Relaxed structures: Ga4PAs3

In Ga4PAs3, one Ga atom in 16 (site 3 of 4) was replaced by Al, In or Sn. All runs used one cell of 32 atoms, in which the atoms and the lattice relaxed.

Ga4PAs3 (P3m1), relaxed in PBE (VASP):
{"group": "P3m1", "cell": {"a": 4.01, "c": 13.203}, "sites": [["As", "1a", 0, 0, 0.0596], ["As", "1a", 0, 0, 0.5665], ["As", "1c", "2/3", "1/3", 0.313], ["Ga", "1a", 0, 0, 0.2482], ["Ga", "1a", 0, 0, 0.7556], ["Ga", "1c", "2/3", "1/3", 0.5018], ["Ga", "1c", "2/3", "1/3", 0.9944], ["P", "1c", "2/3", "1/3", 0.8128]]}

Al substituting for Ga (site 3 of 4) in Ga4PAs3 (P3m1), 1 in 16, relaxed in PBE (VASP):
{"group": "P3m1", "cell": {"a": 8.02, "c": 13.201}, "sites": [["Al", "1a", 0, 0, 0.0057], ["As", "1a", 0, 0, 0.687], ["As", "1c", "2/3", "1/3", 0.4334], ["As", "1c", "2/3", "1/3", 0.9404], ["As", "3d", 0.1662, 0.3323, 0.9405], ["As", "3d", 0.1667, 0.3333, 0.4335], ["As", "3d", 0.5, 0, 0.687], ["Ga", "1a", 0, 0, 0.4983], ["Ga", "1c", "2/3", "1/3", 0.2443], ["Ga", "1c", "2/3", "1/3", 0.7518], ["Ga", "3d", 0, 0.5, 0.4982], ["Ga", "3d", 0.0004, 0.5002, 0.0054], ["Ga", "3d", 0.1667, 0.3334, 0.2445], ["Ga", "3d", 0.1667, 0.3335, 0.7519], ["P", "1a", 0, 0, 0.1869], ["P", "3d", 0.0001, 0.5001, 0.1871]]}

In substituting for Ga (site 3 of 4) in Ga4PAs3 (P3m1), 1 in 16, relaxed in PBE (VASP):
{"group": "P3m1", "cell": {"a": 8.06, "c": 13.269}, "sites": [["As", "1a", 0, 0, 0.6872], ["As", "1c", "2/3", "1/3", 0.4323], ["As", "1c", "2/3", "1/3", 0.9413], ["As", "3d", 0.1673, 0.3345, 0.4351], ["As", "3d", 0.1736, 0.3473, 0.9363], ["As", "3d", 0.501, 0.0019, 0.6859], ["Ga", "1a", 0, 0, 0.4983], ["Ga", "1c", "2/3", "1/3", 0.2436], ["Ga", "1c", "2/3", "1/3", 0.7528], ["Ga", "3d", 0.0009, 0.5004, 0.0056], ["Ga", "3d", 0.1676, 0.3352, 0.2469], ["Ga", "3d", 0.1678, 0.3356, 0.7491], ["Ga", "3d", 0.5006, 0.0012, 0.4982], ["In", "1a", 0, 0, 0.0058], ["P", "1a", 0, 0, 0.1977], ["P", "3d", 0.0006, 0.5003, 0.1872]]}

Sn substituting for Ga (site 3 of 4) in Ga4PAs3 (P3m1), 1 in 16, relaxed in PBE (VASP):
{"group": "P3m1", "cell": {"a": 8.106, "c": 13.226}, "sites": [["As", "1a", 0, 0, 0.6885], ["As", "1c", "2/3", "1/3", 0.4334], ["As", "1c", "2/3", "1/3", 0.941], ["As", "3d", 0.1668, 0.3335, 0.4348], ["As", "3d", 0.178, 0.3559, 0.9369], ["As", "3d", 0.501, 0.002, 0.6859], ["Ga", "1a", 0, 0, 0.4977], ["Ga", "1c", "2/3", "1/3", 0.2447], ["Ga", "1c", "2/3", "1/3", 0.751], ["Ga", "3d", 0.1681, 0.3362, 0.7473], ["Ga", "3d", 0.1681, 0.3363, 0.2458], ["Ga", "3d", 0.5004, 0.0008, 0.4965], ["Ga", "3d", 0.5022, 0.0044, 0.0093], ["P", "1a", 0, 0, 0.1957], ["P", "3d", 0.5001, 0.0001, 0.1897], ["Sn", "1a", 0, 0, 0.0015]]}
